Computed properties of Cu2InAlO4 (P312)

This crystal was modelled from Cu2InAlO4 (P-3m1; itself made from CuInO2 by substitution) by rearranging the Al and In atoms into a pattern of space group P312.

How was it computed?
The geometry is from PBE (GPAW, 800 eV cutoff) under symmetry constraints. Values from the machine-learned potential SevenNet-l3i5 follow a separate relaxation.

Computing times, on virtual CPUs of a shared server
Method | k-points | One run
PBE (GPAW) | 5×5×2 | 3.2 min on 8 CPUs
SevenNet-l3i5 | n/a | 1.7 s on 1 CPU
One run is the wall time to compute the 24-atom cell from scratch, at fixed geometry with those k-points, plus any analysis of its bands, orbitals and charges, which differs between methods.

What does the calculation predict?
Property | Method and value
Band gap (eV) | PBE gives 0.86
Formation energy (eV/atom) | PBE gives −1.520, SevenNet-l3i5 gives −1.570
Volume per atom (Å³) | PBE gives 12.19, SevenNet-l3i5 gives 12.12
Bulk modulus (GPa) | SevenNet-l3i5 gives 150
Harmonic-mean electron mass (m_e) | PBE gives 0.518

In PBE the gap is indirect; the valence edge is mainly Cu d; the conduction edge is mainly Cu d and O s.

What is known of its stability?
At 0 K, SevenNet-l3i5 finds no imaginary vibration at the zone centre.

Where are the atoms?
{"space_group": "P312 (No. 149)", "abc_angstrom": [5.398, 5.398, 11.595], "angles": [90, 90, 120], "sites": [["O", "6l", 0.3334, 0.0316, 0.0847], ["O", "6l", 0, 0.3003, 0.4083], ["Al", "1a", 0, 0, 0], ["Al", "1e", 0.6667, 0.3333, 0], ["In", "1c", 0.3333, 0.6667, 0], ["Cu", "6l", 0.3177, 0.0168, 0.2466], ["Al", "1b", 0, 0, 0.5], ["In", "1f", 0.6667, 0.3333, 0.5], ["In", "1d", 0.3333, 0.6667, 0.5]]}

Al has 6 O at 1.94 to 1.98 Å; In has 6 O at 2.17 to 2.20 Å.